SrV2Bi2O7 (R32)

The starting structure is that of BaSb2Al2O7 (R32), with Al replaced by V, Ba replaced by Sr, and Sb replaced by Bi.

VASP relaxed the atoms and the lattice in PBE+U, with PBE PAW potentials (O, V_pv, Sr_sv, Bi), a 520 eV cutoff, Gaussian smearing of 0.05 eV, U = 3.25 eV on V d and 4×4×3 k-points along the computed cell's own vectors. r2SCAN was run once at that geometry, with no U, from the same starting spins. The spins are collinear and spin–orbit coupling is left out, so no moment has an orbital part. An atom's moment is the part within a sphere round it, so the atoms' moments needn't add up to the cell's. In a test, such moments on V to Ni lay typically 0.2 to 0.4 μB from measured ordered moments. In a test, a search of spin orders like the one below ended with antiparallel spins for three in four known antiferromagnets, and with parallel ones for seven in eight ferromagnets.

Computing times, on virtual CPUs of a shared Intel Xeon server
Method | k-points | Work | Runs | Total CPU time
PBE+U (VASP) | 4×4×3 | 1 cell of 24 atoms, relaxed | 9 | 4.5 h
r2SCAN (VASP) | 4×4×3 | 1 cell of 24 atoms, fixed geometry | 1 | 75 min
A total includes any relaxation, mostly from another method's geometry, and further runs for band edges, spin states, other properties or references, whose cells and meshes can differ.

A machine-learned potential finds that the relaxed structure, once disturbed, distorts and gains about 11 meV per atom or more. The PBE+U formation energy is against the pure elements, each relaxed by the same method but with no U on V. It includes the fitted corrections of Wang et al. (2021) that the Materials Project uses: −0.687 eV for each O and −1.700 eV for each V. In a test on known compounds, such values lay typically 0.05 eV per atom from measured enthalpies, and over 0.18 in one case of ten. It doesn't show whether the crystal is stable against other compounds.

The crystal is trigonal (R32). Its 24-atom cell in JSON:
{"lattice_angstrom": [[5.6932, 0.0, 0.0], [-2.8466, -1.6435, -8.0625], [0.0, 9.8609, 0.0]], "species": ["O", "O", "O", "O", "O", "O", "O", "O", "O", "O", "O", "O", "O", "O", "V", "V", "V", "V", "Sr", "Sr", "Bi", "Bi", "Bi", "Bi"], "fractional": [[0.3356, 0.3024, 0.8955], [0.7914, 0.3024, 0.72], [0.3266, 0.3024, 0.5357], [0.989, 0.6976, 0.78], [0.5331, 0.6976, 0.6045], [0.0, 0.0, 0.0], [0.5242, 0.6976, 0.9643], [0.8356, 0.3024, 0.3955], [0.2914, 0.3024, 0.22], [0.8266, 0.3024, 0.0357], [0.489, 0.6976, 0.28], [0.0331, 0.6976, 0.1045], [0.5, 0.0, 0.5], [0.0242, 0.6976, 0.4643], [0.6173, 0.2347, 0.5391], [0.8827, 0.7653, 0.9609], [0.1173, 0.2347, 0.0391], [0.3827, 0.7653, 0.4609], [0.25, 0.5, 0.75], [0.75, 0.5, 0.25], [0.9181, 0.8361, 0.6394], [0.5819, 0.1639, 0.8606], [0.4181, 0.8361, 0.1394], [0.0819, 0.1639, 0.3606]]}

Spin moments in μB, in the same order of atoms:
PBE+U: 0.01 −0.01 −0.01 −0.01 0.01 0.00 −0.01 −0.01 0.01 0.01 0.01 −0.01 0.00 0.01 1.82 1.82 −1.82 −1.82 0.00 0.00 −0.01 −0.01 0.01 0.01
r2SCAN: 0.01 −0.01 −0.01 −0.01 0.01 0.00 −0.01 −0.01 0.01 0.01 0.01 −0.01 0.00 0.01 1.71 1.71 −1.71 −1.71 0.00 0.00 −0.02 −0.02 0.02 0.02

Net spin moment of the 24-atom cell: PBE+U gives 0.00 μB, r2SCAN gives 0.00 μB
Formation energy: PBE+U gives −2.168 eV/atom
Volume: PBE+U gives 18.86 Å³ per atom

In PBE+U the state given has antiparallel spins that cancel, and a gap at the computed k-points. Its spins started with sizes of 3 μB on V. The cell was doubled to hold this order. The crystal was first relaxed from a start with parallel spins, and two other patterns of signs were then tried at that geometry. The lower lay 22 meV per atom of V below the first state, so it was relaxed in its turn and is the one given. The first had parallel spins, with a net moment of 8.00 μB for this cell. An order that wasn't tried may lie lower. The relaxation kept the symmetry of the atoms and their starting spins. Any distortions of under 0.02 Å were then averaged out.